Relaxed structures: PbSn4SeTe4

In PbSn4SeTe4, every Sn atom was replaced by Mg, Zn, Ge or Cd. Each began in the structure of PbSn4SeTe4, and the atoms and the lattice relaxed within its symmetry.

PbSn4SeTe4 (I4/mmm), relaxed in HISS (our DFT code):
{"group": "I4/mmm", "cell": {"a": 4.463, "c": 31.53}, "sites": [["Pb", "2a", 0, 0, 0], ["Se", "2b", 0, 0, 0.5], ["Sn", "4e", 0, 0, 0.2012], ["Sn", "4e", 0, 0, 0.4036], ["Te", "4e", 0, 0, 0.1011], ["Te", "4e", 0, 0, 0.3013]]}

PbSn4SeTe4 (I4/mmm), relaxed in HSE06 (our DFT code):
{"group": "I4/mmm", "cell": {"a": 4.471, "c": 31.588}, "sites": [["Pb", "2a", 0, 0, 0], ["Se", "2b", 0, 0, 0.5], ["Sn", "4e", 0, 0, 0.2014], ["Sn", "4e", 0, 0, 0.4037], ["Te", "4e", 0, 0, 0.1012], ["Te", "4e", 0, 0, 0.3015]]}

PbSn4SeTe4 (I4/mmm), relaxed in rev-vdW-DF2 (CP2K):
{"group": "I4/mmm", "cell": {"a": 4.534, "c": 32.054}, "sites": [["Pb", "2a", 0, 0, 0], ["Se", "2b", 0, 0, 0.5], ["Sn", "4e", 0, 0, 0.2014], ["Sn", "4e", 0, 0, 0.4037], ["Te", "4e", 0, 0, 0.1011], ["Te", "4e", 0, 0, 0.3014]]}

PbMg4SeTe4 (I4/mmm), relaxed in PBEsol (our DFT code):
{"group": "I4/mmm", "cell": {"a": 4.21, "c": 29.699}, "sites": [["Mg", "4e", 0, 0, 0.2039], ["Mg", "4e", 0, 0, 0.4042], ["Pb", "2a", 0, 0, 0], ["Se", "2b", 0, 0, 0.5], ["Te", "4e", 0, 0, 0.1048], ["Te", "4e", 0, 0, 0.3017]]}

PbMg4SeTe4 (I4/mmm), relaxed in HISS (our DFT code):
{"group": "I4/mmm", "cell": {"a": 4.232, "c": 29.849}, "sites": [["Mg", "4e", 0, 0, 0.2034], ["Mg", "4e", 0, 0, 0.4034], ["Pb", "2a", 0, 0, 0], ["Se", "2b", 0, 0, 0.5], ["Te", "4e", 0, 0, 0.1046], ["Te", "4e", 0, 0, 0.301]]}

PbMg4SeTe4 (I4/mmm), relaxed in HSE06 (our DFT code):
{"group": "I4/mmm", "cell": {"a": 4.235, "c": 29.855}, "sites": [["Mg", "4e", 0, 0, 0.2036], ["Mg", "4e", 0, 0, 0.4035], ["Pb", "2a", 0, 0, 0], ["Se", "2b", 0, 0, 0.5], ["Te", "4e", 0, 0, 0.1048], ["Te", "4e", 0, 0, 0.3012]]}

PbZn4SeTe4 (I4/mmm), unstable to distortion according to a learned potential, relaxed in PBEsol (our DFT code):
{"group": "I4/mmm", "cell": {"a": 4.083, "c": 28.641}, "sites": [["Pb", "2a", 0, 0, 0], ["Se", "2b", 0, 0, 0.5], ["Te", "4e", 0, 0, 0.1068], ["Te", "4e", 0, 0, 0.2993], ["Zn", "4e", 0, 0, 0.2038], ["Zn", "4e", 0, 0, 0.4019]]}

PbZn4SeTe4 (I4/mmm), unstable to distortion according to a learned potential, relaxed in HISS (our DFT code):
{"group": "I4/mmm", "cell": {"a": 4.132, "c": 28.878}, "sites": [["Pb", "2a", 0, 0, 0], ["Se", "2b", 0, 0, 0.5], ["Te", "4e", 0, 0, 0.1065], ["Te", "4e", 0, 0, 0.2991], ["Zn", "4e", 0, 0, 0.2037], ["Zn", "4e", 0, 0, 0.4012]]}

PbZn4SeTe4 (I4/mmm), unstable to distortion according to a learned potential, relaxed in HSE06 (our DFT code):
{"group": "I4/mmm", "cell": {"a": 4.144, "c": 28.949}, "sites": [["Pb", "2a", 0, 0, 0], ["Se", "2b", 0, 0, 0.5], ["Te", "4e", 0, 0, 0.1066], ["Te", "4e", 0, 0, 0.2993], ["Zn", "4e", 0, 0, 0.2039], ["Zn", "4e", 0, 0, 0.4017]]}

PbZn4SeTe4 (I4/mmm), unstable to distortion according to a learned potential, relaxed in rev-vdW-DF2 (CP2K):
{"group": "I4/mmm", "cell": {"a": 4.175, "c": 29.438}, "sites": [["Pb", "2a", 0, 0, 0], ["Se", "2b", 0, 0, 0.5], ["Te", "4e", 0, 0, 0.1068], ["Te", "4e", 0, 0, 0.2986], ["Zn", "4e", 0, 0, 0.2037], ["Zn", "4e", 0, 0, 0.4025]]}

PbGe4SeTe4 (I4/mmm), unstable to distortion according to a learned potential, relaxed in PBEsol (our DFT code):
{"group": "I4/mmm", "cell": {"a": 4.203, "c": 29.801}, "sites": [["Ge", "4e", 0, 0, 0.2019], ["Ge", "4e", 0, 0, 0.4014], ["Pb", "2a", 0, 0, 0], ["Se", "2b", 0, 0, 0.5], ["Te", "4e", 0, 0, 0.105], ["Te", "4e", 0, 0, 0.3013]]}

PbGe4SeTe4 (I4/mmm), unstable to distortion according to a learned potential, relaxed in HISS (our DFT code):
{"group": "I4/mmm", "cell": {"a": 4.242, "c": 30.213}, "sites": [["Ge", "4e", 0, 0, 0.1985], ["Ge", "4e", 0, 0, 0.3981], ["Pb", "2a", 0, 0, 0], ["Se", "2b", 0, 0, 0.5], ["Te", "4e", 0, 0, 0.1049], ["Te", "4e", 0, 0, 0.3019]]}

PbGe4SeTe4 (I4/mmm), unstable to distortion according to a learned potential, relaxed in HSE06 (our DFT code):
{"group": "I4/mmm", "cell": {"a": 4.246, "c": 30.158}, "sites": [["Ge", "4e", 0, 0, 0.2002], ["Ge", "4e", 0, 0, 0.3995], ["Pb", "2a", 0, 0, 0], ["Se", "2b", 0, 0, 0.5], ["Te", "4e", 0, 0, 0.105], ["Te", "4e", 0, 0, 0.3015]]}

PbGe4SeTe4 (I4/mmm), unstable to distortion according to a learned potential, relaxed in rev-vdW-DF2 (CP2K):
{"group": "I4/mmm", "cell": {"a": 4.31, "c": 30.551}, "sites": [["Ge", "4e", 0, 0, 0.2015], ["Ge", "4e", 0, 0, 0.4011], ["Pb", "2a", 0, 0, 0], ["Se", "2b", 0, 0, 0.5], ["Te", "4e", 0, 0, 0.1045], ["Te", "4e", 0, 0, 0.3012]]}

PbCd4SeTe4 (I4/mmm), unstable to distortion according to a learned potential, relaxed in PBEsol (our DFT code):
{"group": "I4/mmm", "cell": {"a": 4.248, "c": 30.183}, "sites": [["Cd", "4e", 0, 0, 0.2027], ["Cd", "4e", 0, 0, 0.4042], ["Pb", "2a", 0, 0, 0], ["Se", "2b", 0, 0, 0.5], ["Te", "4e", 0, 0, 0.1037], ["Te", "4e", 0, 0, 0.3008]]}

PbCd4SeTe4 (I4/mmm), unstable to distortion according to a learned potential, relaxed in HISS (our DFT code):
{"group": "I4/mmm", "cell": {"a": 4.293, "c": 30.389}, "sites": [["Cd", "4e", 0, 0, 0.2025], ["Cd", "4e", 0, 0, 0.4036], ["Pb", "2a", 0, 0, 0], ["Se", "2b", 0, 0, 0.5], ["Te", "4e", 0, 0, 0.1035], ["Te", "4e", 0, 0, 0.3006]]}

PbCd4SeTe4 (I4/mmm), unstable to distortion according to a learned potential, relaxed in HSE06 (our DFT code):
{"group": "I4/mmm", "cell": {"a": 4.301, "c": 30.528}, "sites": [["Cd", "4e", 0, 0, 0.2027], ["Cd", "4e", 0, 0, 0.4041], ["Pb", "2a", 0, 0, 0], ["Se", "2b", 0, 0, 0.5], ["Te", "4e", 0, 0, 0.1036], ["Te", "4e", 0, 0, 0.3005]]}

PbCd4SeTe4 (I4/mmm), unstable to distortion according to a learned potential, relaxed in rev-vdW-DF2 (CP2K):
{"group": "I4/mmm", "cell": {"a": 4.34, "c": 30.897}, "sites": [["Cd", "4e", 0, 0, 0.2027], ["Cd", "4e", 0, 0, 0.4038], ["Pb", "2a", 0, 0, 0], ["Se", "2b", 0, 0, 0.5], ["Te", "4e", 0, 0, 0.1038], ["Te", "4e", 0, 0, 0.3003]]}

PbCd4SeTe4 (I4/mmm), held on the lattice of PbSn4SeTe4, relaxed in r2SCAN (our DFT code):
{"group": "I4/mmm", "cell": {"a": 4.478, "c": 31.668}, "sites": [["Cd", "4e", 0, 0, 0.2031], ["Cd", "4e", 0, 0, 0.4049], ["Pb", "2a", 0, 0, 0], ["Se", "2b", 0, 0, 0.5], ["Te", "4e", 0, 0, 0.1033], ["Te", "4e", 0, 0, 0.299]]}

PbCd4SeTe4 (I4/mmm), held on the lattice of PbSn4SeTe4, relaxed in PBEsol (our DFT code):
{"group": "I4/mmm", "cell": {"a": 4.418, "c": 31.273}, "sites": [["Cd", "4e", 0, 0, 0.2028], ["Cd", "4e", 0, 0, 0.4047], ["Pb", "2a", 0, 0, 0], ["Se", "2b", 0, 0, 0.5], ["Te", "4e", 0, 0, 0.1036], ["Te", "4e", 0, 0, 0.2992]]}

PbCd4SeTe4 (I4/mmm), held on the lattice of PbSn4SeTe4, relaxed in HISS (our DFT code):
{"group": "I4/mmm", "cell": {"a": 4.463, "c": 31.546}, "sites": [["Cd", "4e", 0, 0, 0.2031], ["Cd", "4e", 0, 0, 0.4046], ["Pb", "2a", 0, 0, 0], ["Se", "2b", 0, 0, 0.5], ["Te", "4e", 0, 0, 0.1034], ["Te", "4e", 0, 0, 0.2992]]}

PbCd4SeTe4 (I4/mmm), held on the lattice of PbSn4SeTe4, relaxed in HSE06 (our DFT code):
{"group": "I4/mmm", "cell": {"a": 4.471, "c": 31.606}, "sites": [["Cd", "4e", 0, 0, 0.2032], ["Cd", "4e", 0, 0, 0.4051], ["Pb", "2a", 0, 0, 0], ["Se", "2b", 0, 0, 0.5], ["Te", "4e", 0, 0, 0.1035], ["Te", "4e", 0, 0, 0.299]]}

PbCd4SeTe4 (I4/mmm), held on the lattice of PbSn4SeTe4, relaxed in rev-vdW-DF2 (CP2K):
{"group": "I4/mmm", "cell": {"a": 4.531, "c": 32.081}, "sites": [["Cd", "4e", 0, 0, 0.2033], ["Cd", "4e", 0, 0, 0.4049], ["Pb", "2a", 0, 0, 0], ["Se", "2b", 0, 0, 0.5], ["Te", "4e", 0, 0, 0.1039], ["Te", "4e", 0, 0, 0.2985]]}
